Computed properties of LuTiSn (P4/nmm)

This crystal was modelled from LuTiGe (P4/nmm) by replacing Ge by Sn.

We optimised the atoms and lattice with plane-wave r2SCAN, keeping the symmetry. For comparison we relaxed it with the hybrid HSE06.

Computing times, on virtual CPUs of a shared AMD EPYC server
Method | k-points | One run
r2SCAN | 9×9×5 | 46 s on 1 CPU
r2SCAN+SOC | 9×9×5 | 78 s on 1 CPU
HISS | 7×7×4 | 55 s on 4 CPUs
HSE06 | 7×7×4 | 36 s on 4 CPUs
One run is the wall time to compute the 6-atom cell from scratch, at fixed geometry with those k-points, plus any analysis of its bands, orbitals and charges, which differs between methods.

The plasma energy is the unscreened one, from the bands' slopes on the Fermi surface, which was sampled on a fine grid of its own, and not on the k-mesh. It is not the plasmon's energy, which is shifted by transitions between bands. Among metals that have been measured, Drude fits to optical data mostly come within 10% of such values for simple and noble metals. They are up to about 40% lower for transition metals and their compounds, and lower still for strongly correlated ones. The mean over directions is a root mean square. The resistivity is only the part that phonons cause in a perfect, ordered crystal, by the Boltzmann equation with harmonic phonons and no thermal expansion. In tests, half of 74 compounds measured 1.1 to 2 times r2SCAN's value, or 1.2 to 2.1 times PBEsol's, in part from their defects. A quarter measured more, carbides often several times as much, and a few about a third less than was computed. The mean over directions is the inverse of the mean conductivity, and is near a polycrystal's value. HSE06 tends to make a metal's bands too wide and its moments too large, so a GGA is often nearer to measurement.

The crystal is tetragonal (P4/nmm). Its primitive cell in extended XYZ format, in Å:
6
Lattice="4.2137 0 0 0 4.2137 0 0 0 7.749" pbc="T T T"
Ti 0 0 0
Ti 2.107 2.107 0
Sn 2.107 0 5.745
Sn 0 2.107 2.004
Lu 2.107 0 2.585
Lu 0 2.107 5.164

Method | Formation energy (eV/atom) | Volume per atom (Å³) | Resistivity from phonons at 300 K (mean over directions), in μΩ cm | Drude plasma energy (mean over directions), in eV
r2SCAN | −0.567 | 22.93 | 45.9 | 2.50
HSE06 | −0.560 | 23.06 | n/a | n/a

It has no band gap in r2SCAN, and the states at the Fermi level are mainly Ti d. It has none in HISS or HSE06 either.

At 0 K, r2SCAN finds no imaginary vibration in a supercell of 108 atoms.